Relaxed structures: MnFe2Co4Ni5

A uniaxial stress strained MnFe2Co4Ni5 along [001]. Positive strain is tensile. Indices refer to the conventional cell of the ordered crystal (Pmmm). On the tetragonal axes of the simpler crystal in which Co and Ni aren't told apart, [001] is of the type <001>. The atoms and the rest of the lattice relaxed, so that the only stress is the imposed one.

MnFe2Co4Ni5 (Pmmm), +1.2% uniaxial strain along [001], spin-polarized, relaxed in PBEsol:
{"group": "Pmmm", "cell": {"a": 3.48, "b": 3.482, "c": 10.498}, "sites": [["Co", "1e", 0, 0.5, 0], ["Co", "1h", 0.5, 0.5, 0.5], ["Co", "2s", 0.5, 0, 0.3333], ["Fe", "2q", 0, 0, 0.1672], ["Mn", "1c", 0, 0, 0.5], ["Ni", "1b", 0.5, 0, 0], ["Ni", "2r", 0, 0.5, 0.3316], ["Ni", "2t", 0.5, 0.5, 0.1656]]}

MnFe2Co4Ni5 (Pmmm), +2.4% uniaxial strain along [001], spin-polarized, relaxed in PBEsol:
{"group": "Pmmm", "cell": {"a": 3.466, "b": 3.468, "c": 10.623}, "sites": [["Co", "1e", 0, 0.5, 0], ["Co", "1h", 0.5, 0.5, 0.5], ["Co", "2s", 0.5, 0, 0.333], ["Fe", "2q", 0, 0, 0.1672], ["Mn", "1c", 0, 0, 0.5], ["Ni", "1b", 0.5, 0, 0], ["Ni", "2r", 0, 0.5, 0.3314], ["Ni", "2t", 0.5, 0.5, 0.1655]]}

MnFe2Co4Ni5 (Pmmm), +3.6% uniaxial strain along [001], spin-polarized, relaxed in PBEsol:
{"group": "Pmmm", "cell": {"a": 3.454, "b": 3.455, "c": 10.747}, "sites": [["Co", "1e", 0, 0.5, 0], ["Co", "1h", 0.5, 0.5, 0.5], ["Co", "2s", 0.5, 0, 0.3326], ["Fe", "2q", 0, 0, 0.1671], ["Mn", "1c", 0, 0, 0.5], ["Ni", "1b", 0.5, 0, 0], ["Ni", "2r", 0, 0.5, 0.3312], ["Ni", "2t", 0.5, 0.5, 0.1654]]}

MnFe2Co4Ni5 (Pmmm), +3.6% uniaxial strain along [001], other dimensions held, spin-polarized, relaxed in PBEsol:
{"group": "Pmmm", "cell": {"a": 3.493, "b": 3.495, "c": 10.747}, "sites": [["Co", "1e", 0, 0.5, 0], ["Co", "1h", 0.5, 0.5, 0.5], ["Co", "2s", 0.5, 0, 0.3315], ["Fe", "2q", 0, 0, 0.1668], ["Mn", "1c", 0, 0, 0.5], ["Ni", "1b", 0.5, 0, 0], ["Ni", "2r", 0, 0.5, 0.3306], ["Ni", "2t", 0.5, 0.5, 0.1649]]}
